Relaxed structures: CaY2Al9

One point defect at a time was put into CaY2Al9: Y-on-Al antisite (site 2 of 3); Y-on-Ca antisite. The perfect cell has 48 atoms. Its lattice was held, and the atoms relaxed.

CaY2Al9 (R-3m), relaxed in vdW-DF2 (VASP):
{"group": "R-3m", "cell": {"a": 5.687, "c": 26.485}, "sites": [["Al", "3b", 0, 0, 0.5], ["Al", "6c", 0, 0, 0.3365], ["Al", "18h", 0.0093, 0.5046, 0.9156], ["Ca", "3a", 0, 0, 0], ["Y", "6c", 0, 0, 0.1421]]}

A neutral Y-on-Al antisite (site 2 of 3) in CaY2Al9 (R-3m), 48-atom cell, relaxed in r2SCAN (our DFT code):
{"group": "R3m", "cell": {"a": 11.202, "c": 26.231}, "sites": [["Al", "3a", 0, 0, 0.5027], ["Al", "3a", 0, 0, 0.6646], ["Al", "9b", 0.0016, 0.5008, 0.4995], ["Al", "9b", 0.0815, 0.1631, 0.75], ["Al", "9b", 0.0856, 0.1713, 0.5836], ["Al", "9b", 0.1685, 0.337, 0.6692], ["Al", "9b", 0.1702, 0.0851, 0.2446], ["Al", "9b", 0.1707, 0.3414, 0.9975], ["Al", "9b", 0.1725, 0.0862, 0.4217], ["Al", "18c", 0.0034, 0.2504, 0.0845], ["Al", "18c", 0.0887, 0.4179, 0.5822], ["Ca", "3a", 0, 0, 0.9997], ["Ca", "9b", 0.1726, 0.3452, 0.3345], ["Y", "3a", 0, 0, 0.1418], ["Y", "3a", 0, 0, 0.3323], ["Y", "3a", 0, 0, 0.8554], ["Y", "9b", 0.1673, 0.3346, 0.4755], ["Y", "9b", 0.1681, 0.3362, 0.1917]]}

A neutral Y-on-Al antisite (site 2 of 3) in CaY2Al9 (R-3m), 48-atom cell, relaxed in PBEsol (our DFT code):
{"group": "R3m", "cell": {"a": 11.148, "c": 26.154}, "sites": [["Al", "3a", 0, 0, 0.0029], ["Al", "3a", 0, 0, 0.1647], ["Al", "9b", 0.0014, 0.5007, 0.9994], ["Al", "9b", 0.0815, 0.1629, 0.2504], ["Al", "9b", 0.0857, 0.1715, 0.0832], ["Al", "9b", 0.1683, 0.0841, 0.7442], ["Al", "9b", 0.1686, 0.3372, 0.1691], ["Al", "9b", 0.1712, 0.3423, 0.4975], ["Al", "9b", 0.1721, 0.086, 0.9221], ["Al", "18c", 0.0037, 0.2508, 0.5849], ["Al", "18c", 0.0885, 0.4179, 0.0819], ["Ca", "3a", 0, 0, 0.4996], ["Ca", "9b", 0.1726, 0.3452, 0.8344], ["Y", "3a", 0, 0, 0.3555], ["Y", "3a", 0, 0, 0.6413], ["Y", "3a", 0, 0, 0.8326], ["Y", "9b", 0.1673, 0.3345, 0.9756], ["Y", "9b", 0.168, 0.336, 0.6916]]}

A neutral Y-on-Al antisite (site 2 of 3) in CaY2Al9 (R-3m), 48-atom cell, relaxed in vdW-DF2 (VASP):
{"group": "R3m", "cell": {"a": 11.375, "c": 26.485}, "sites": [["Al", "3a", 0, 0, 0.0034], ["Al", "3a", 0, 0, 0.1639], ["Al", "9b", 0.0021, 0.5011, 0.9992], ["Al", "9b", 0.0811, 0.1622, 0.25], ["Al", "9b", 0.0863, 0.1725, 0.0837], ["Al", "9b", 0.169, 0.3379, 0.17], ["Al", "9b", 0.1692, 0.0846, 0.7435], ["Al", "9b", 0.1721, 0.0861, 0.9223], ["Al", "9b", 0.1724, 0.3449, 0.4968], ["Al", "18c", 0.0045, 0.2511, 0.5847], ["Al", "18c", 0.0891, 0.4182, 0.0823], ["Ca", "3a", 0, 0, 0.4994], ["Ca", "9b", 0.174, 0.348, 0.8348], ["Y", "3a", 0, 0, 0.3558], ["Y", "3a", 0, 0, 0.6408], ["Y", "3a", 0, 0, 0.832], ["Y", "9b", 0.1674, 0.3348, 0.9754], ["Y", "9b", 0.1682, 0.3364, 0.692]]}

A neutral Y-on-Ca antisite in CaY2Al9 (R-3m), 48-atom cell, relaxed in r2SCAN (our DFT code):
{"group": "R-3m", "cell": {"a": 11.202, "c": 26.231}, "sites": [["Al", "3b", 0, 0, 0.5], ["Al", "6c", 0, 0, 0.3362], ["Al", "9d", 0, 0.5, 0.5], ["Al", "18h", 0.0042, 0.5021, 0.6645], ["Al", "18h", 0.0819, 0.1638, 0.7499], ["Al", "18h", 0.0857, 0.1714, 0.5826], ["Al", "36i", 0.0038, 0.2503, 0.0844], ["Ca", "9e", 0, 0.5, 0], ["Y", "3a", 0, 0, 0], ["Y", "6c", 0, 0, 0.1431], ["Y", "18h", 0.0001, 0.5, 0.8579]]}

A neutral Y-on-Ca antisite in CaY2Al9 (R-3m), 48-atom cell, relaxed in PBEsol (our DFT code):
{"group": "R-3m", "cell": {"a": 11.148, "c": 26.154}, "sites": [["Al", "3b", 0, 0, 0.5], ["Al", "6c", 0, 0, 0.3361], ["Al", "9d", 0, 0.5, 0.5], ["Al", "18h", 0.0041, 0.5021, 0.6645], ["Al", "18h", 0.0818, 0.1636, 0.7504], ["Al", "18h", 0.0857, 0.1714, 0.5822], ["Al", "36i", 0.0039, 0.2504, 0.0848], ["Ca", "9e", 0, 0.5, 0], ["Y", "3a", 0, 0, 0], ["Y", "6c", 0, 0, 0.143], ["Y", "18h", 0.0001, 0.5, 0.8579]]}

A neutral Y-on-Ca antisite in CaY2Al9 (R-3m), 48-atom cell, relaxed in vdW-DF2 (VASP):
{"group": "R-3m", "cell": {"a": 11.375, "c": 26.485}, "sites": [["Al", "3b", 0, 0, 0.5], ["Al", "6c", 0, 0, 0.3371], ["Al", "9d", 0, 0.5, 0.5], ["Al", "18h", 0.0045, 0.5023, 0.6638], ["Al", "18h", 0.0815, 0.1631, 0.75], ["Al", "18h", 0.0861, 0.1722, 0.5824], ["Al", "36i", 0.0046, 0.251, 0.0847], ["Ca", "9e", 0, 0.5, 0], ["Y", "3a", 0, 0, 0], ["Y", "6c", 0, 0, 0.1427], ["Y", "18h", 0.0001, 0.5001, 0.8582]]}
